Relaxed structures: Bi3TiAl2O9

Hydrostatic pressure was applied to Bi3TiAl2O9. The atoms and the lattice relaxed at each pressure.

Bi3TiAl2O9 (P4/mmm), unstable to distortion according to a learned potential, relaxed in LDA (SIESTA):
{"group": "P4/mmm", "cell": {"a": 3.799, "c": 11.374}, "sites": [["Al", "2g", 0, 0, 0.3372], ["Bi", "1d", 0.5, 0.5, 0.5], ["Bi", "2h", 0.5, 0.5, 0.1808], ["O", "1b", 0, 0, 0.5], ["O", "2f", 0, 0.5, 0], ["O", "2g", 0, 0, 0.1718], ["O", "4i", 0, 0.5, 0.3323], ["Ti", "1a", 0, 0, 0]]}

Bi3TiAl2O9 (P4/mmm), at 4 GPa, relaxed in PBEsol (VASP):
{"group": "P4/mmm", "cell": {"a": 3.8, "c": 11.362}, "sites": [["Al", "2g", 0, 0, 0.3368], ["Bi", "1d", 0.5, 0.5, 0.5], ["Bi", "2h", 0.5, 0.5, 0.1816], ["O", "1b", 0, 0, 0.5], ["O", "2f", 0, 0.5, 0], ["O", "2g", 0, 0, 0.1719], ["O", "4i", 0, 0.5, 0.3314], ["Ti", "1a", 0, 0, 0]]}

Bi3TiAl2O9 (P4/mmm), at 4 GPa, relaxed in LDA (SIESTA):
{"group": "P4/mmm", "cell": {"a": 3.777, "c": 11.299}, "sites": [["Al", "2g", 0, 0, 0.3373], ["Bi", "1d", 0.5, 0.5, 0.5], ["Bi", "2h", 0.5, 0.5, 0.1802], ["O", "1b", 0, 0, 0.5], ["O", "2f", 0, 0.5, 0], ["O", "2g", 0, 0, 0.172], ["O", "4i", 0, 0.5, 0.3326], ["Ti", "1a", 0, 0, 0]]}

Bi3TiAl2O9 (P4/mmm), at 8 GPa, relaxed in PBEsol (VASP):
{"group": "P4/mmm", "cell": {"a": 3.778, "c": 11.29}, "sites": [["Al", "2g", 0, 0, 0.3369], ["Bi", "1d", 0.5, 0.5, 0.5], ["Bi", "2h", 0.5, 0.5, 0.1808], ["O", "1b", 0, 0, 0.5], ["O", "2f", 0, 0.5, 0], ["O", "2g", 0, 0, 0.172], ["O", "4i", 0, 0.5, 0.3318], ["Ti", "1a", 0, 0, 0]]}

Bi3TiAl2O9 (P4/mmm), at 8 GPa, relaxed in LDA (SIESTA):
{"group": "P4/mmm", "cell": {"a": 3.756, "c": 11.233}, "sites": [["Al", "2g", 0, 0, 0.3373], ["Bi", "1d", 0.5, 0.5, 0.5], ["Bi", "2h", 0.5, 0.5, 0.1797], ["O", "1b", 0, 0, 0.5], ["O", "2f", 0, 0.5, 0], ["O", "2g", 0, 0, 0.1721], ["O", "4i", 0, 0.5, 0.3328], ["Ti", "1a", 0, 0, 0]]}

Bi3TiAl2O9 (P4/mmm), at 12 GPa, relaxed in PBEsol (VASP):
{"group": "P4/mmm", "cell": {"a": 3.757, "c": 11.223}, "sites": [["Al", "2g", 0, 0, 0.337], ["Bi", "1d", 0.5, 0.5, 0.5], ["Bi", "2h", 0.5, 0.5, 0.1801], ["O", "1b", 0, 0, 0.5], ["O", "2f", 0, 0.5, 0], ["O", "2g", 0, 0, 0.1722], ["O", "4i", 0, 0.5, 0.3321], ["Ti", "1a", 0, 0, 0]]}

Bi3TiAl2O9 (P4/mmm), at 12 GPa, relaxed in LDA (SIESTA):
{"group": "P4/mmm", "cell": {"a": 3.737, "c": 11.172}, "sites": [["Al", "2g", 0, 0, 0.3374], ["Bi", "1d", 0.5, 0.5, 0.5], ["Bi", "2h", 0.5, 0.5, 0.1793], ["O", "1b", 0, 0, 0.5], ["O", "2f", 0, 0.5, 0], ["O", "2g", 0, 0, 0.1723], ["O", "4i", 0, 0.5, 0.3331], ["Ti", "1a", 0, 0, 0]]}
